Computed properties of Ca3BiClBr2 (P4/mmm)

Ca3BiClBr2 was modelled from Ca3AsClBr2 (P4/mmm) by replacing As by Bi.

Structure relaxed by HSE06 in the program VASP. Relaxed separately: r2SCAN (VASP), the machine-learned potential SevenNet-0+D3(BJ) and SCAN (VASP).

Computing times, on virtual CPUs of a shared Intel Xeon server
Method | k-points | One run
HSE06 (VASP) | 3×3×3 | 6.6 min on 2 CPUs
r2SCAN (VASP) | 4×4×4 | 2.8 min on 1 CPU
SCAN (VASP) | 4×4×4 | 3.6 min on 1 CPU
DD-r2SCANH (VASP) | 2×2×2 | 93 s on 2 CPUs
SevenNet-0+D3(BJ) | n/a | under 1 s on 1 CPU
One run is the wall time to compute the 7-atom cell from scratch, at fixed geometry with those k-points, plus any analysis of its bands, orbitals and charges, which differs between methods. One run of DD-r2SCANH (VASP) leaves out the run for its permittivity. Semilocal runs correct the energies, forces and stresses of HSE06 (VASP) for a coarse k-mesh, and a single run's time leaves them out.

A machine-learned potential finds that this structure, once disturbed, distorts and gains at least 7 meV per atom. Spin-orbit coupling is left out of the properties listed below, though the crystal holds Bi. The formation energy's elemental references include the Br2 molecule. The HSE06 k-mesh is coarse, which can put its gap about 0.05 eV off.

Property | HSE06 | r2SCAN | SevenNet-0+D3(BJ) | SCAN
Band gap (eV) | 2.50 | 1.99 | n/a | 1.88
Formation energy (eV/atom) | −1.845 | −1.982 | −1.790 | −1.939
Volume per atom (Å³) | 32.87 | 32.52 | 31.99 | 32.13
Bulk modulus (GPa) | n/a | n/a | 35 | n/a
Harmonic-mean electron mass (m_e) | 0.411 | 0.419 | n/a | 0.403
Harmonic-mean hole mass (m_e) | 0.34 | 0.35 | n/a | 0.33
Shear modulus (GPa) | n/a | n/a | 14 | n/a
Debye temperature from elasticity (K) | n/a | n/a | 196 | n/a
Highest TO phonon at Γ (cm⁻¹) | n/a | n/a | 211 | n/a

In HSE06 the gap is direct; the valence edge is mainly Bi p; the conduction edge is mainly Ca d. HLE16 in the program VASP disagrees on the harmonic-mean electron mass, giving 0.644 m_e.

At 0 K, PBEsol in the program GPAW finds it unstable, with imaginary vibration at the zone centre (down to 26i cm⁻¹).

The crystal is tetragonal, P4/mmm (No. 123), with a = 6.096 Å, c = 6.192 Å. Its sites are Cl 1d (1/2, 1/2, 1/2); Ca 1a (0, 0, 0), 2e (0, 1/2, 1/2); Bi 1b (0, 0, 1/2); Br 2f (0, 1/2, 0).